Relaxed structures: PtIrSi2

Biaxial strain was applied to PtIrSi2 in the (001) plane. Positive strain is tensile. Indices refer to the conventional cell of the ordered crystal (Pmn21). The atoms and the rest of the lattice relaxed, so that the only stress is the imposed one.

PtIrSi2 (Pmn21), -2% biaxial strain in the (001) plane, relaxed in PBEsol (GPAW):
{"group": "Pmn2_1", "cell": {"a": 3.472, "b": 5.319, "c": 6.142}, "sites": [["Ir", "2a", 0, 0.7512, 0.7997], ["Pt", "2a", 0, 0.2526, 0.6982], ["Si", "2a", 0, 0.4257, 0.0777], ["Si", "2a", 0, 0.9331, 0.4244]]}

PtIrSi2 (Pmn21), -1% biaxial strain in the (001) plane, relaxed in PBEsol (GPAW):
{"group": "Pmn2_1", "cell": {"a": 3.508, "b": 5.373, "c": 6.086}, "sites": [["Ir", "2a", 0, 0.7506, 0.7998], ["Pt", "2a", 0, 0.2521, 0.6979], ["Si", "2a", 0, 0.4257, 0.0795], ["Si", "2a", 0, 0.9328, 0.4228]]}

PtIrSi2 (Pmn21), +1% biaxial strain in the (001) plane, relaxed in PBEsol (GPAW):
{"group": "Pmn2_1", "cell": {"a": 3.578, "b": 5.482, "c": 5.978}, "sites": [["Ir", "2a", 0, 0.7487, 0.8001], ["Pt", "2a", 0, 0.2502, 0.6972], ["Si", "2a", 0, 0.4255, 0.083], ["Si", "2a", 0, 0.932, 0.4197]]}

PtIrSi2 (Pmn21), +2% biaxial strain in the (001) plane, relaxed in PBEsol (GPAW):
{"group": "Pmn2_1", "cell": {"a": 3.614, "b": 5.536, "c": 5.927}, "sites": [["Ir", "2a", 0, 0.7475, 0.8003], ["Pt", "2a", 0, 0.249, 0.6968], ["Si", "2a", 0, 0.4254, 0.0846], ["Si", "2a", 0, 0.9314, 0.4183]]}

PtIrSi2 (Pmn21), +2% biaxial strain in the (001) plane, other dimensions held, relaxed in PBEsol (GPAW):
{"group": "Pmn2_1", "cell": {"a": 3.614, "b": 5.536, "c": 6.031}, "sites": [["Ir", "2a", 0, 0.7458, 0.7985], ["Pt", "2a", 0, 0.2473, 0.6984], ["Si", "2a", 0, 0.4269, 0.0832], ["Si", "2a", 0, 0.9331, 0.4199]]}
